Relaxed structures: Ge3N4

In Ge3N4, one N atom in 16 (site 2 of 2) was replaced by C or O. All runs used one cell of 28 atoms, in which the atoms and the lattice relaxed.

C substituting for N (site 2 of 2) in Ge3N4 (P63/m), 1 in 16, spin-polarized, relaxed in PBEsol (Quantum ESPRESSO):
28
Lattice="0 0 6.2006 8.0886 0.0254 0 -4.0223 6.9769 0" pbc="T T T"
Ge 4.309 4.153 0.749
Ge 5.494 1.205 0.774
Ge 2.337 1.66 0.769
N -1.133 2.333 0.782
N 4.045 2.332 0.751
N 2.59 4.85 0.764
N -1.415 6.811 0.767
N 5.545 0.203 2.325
N 1.448 2.107 2.325
Ge -0.249 2.843 2.325
N 0.047 4.656 2.325
C 5.187 4.705 2.325
Ge 1.744 5.336 2.325
Ge -1.376 5.812 2.325
Ge 5.494 1.205 3.876
Ge 2.337 1.66 3.882
N -1.133 2.333 3.869
N 4.045 2.332 3.899
Ge 4.309 4.153 3.902
N 2.59 4.85 3.886
N -1.415 6.811 3.884
N 5.566 0.207 5.425
N 1.43 2.116 5.425
Ge -0.272 2.847 5.425
N -0.004 4.663 5.425
N 5.157 4.712 5.425
Ge 1.704 5.342 5.425
Ge -1.452 5.797 5.425

O substituting for N (site 2 of 2) in Ge3N4 (P63/m), 1 in 16, relaxed in PBEsol (Quantum ESPRESSO):
28
Lattice="0 0 6.2186 8.0958 0.006 0 -4.0427 7.0058 0" pbc="T T T"
Ge 4.304 4.147 0.742
Ge 5.495 1.189 0.778
Ge 2.327 1.663 0.77
N -1.129 2.317 0.783
N 4.045 2.329 0.773
N 2.605 4.887 0.771
N -1.48 6.828 0.771
N 5.5 0.179 2.332
N 1.45 2.122 2.332
Ge -0.26 2.831 2.332
N 0.023 4.654 2.332
O 5.206 4.725 2.332
Ge 1.733 5.341 2.332
Ge -1.349 5.863 2.332
Ge 5.495 1.189 3.886
Ge 2.327 1.663 3.894
N -1.129 2.317 3.881
N 4.045 2.329 3.891
Ge 4.304 4.147 3.922
N 2.605 4.887 3.893
N -1.48 6.828 3.893
N 5.536 0.195 5.441
N 1.434 2.141 5.441
Ge -0.282 2.852 5.441
N -0.01 4.675 5.441
N 5.177 4.691 5.441
Ge 1.702 5.361 5.441
Ge -1.452 5.813 5.441
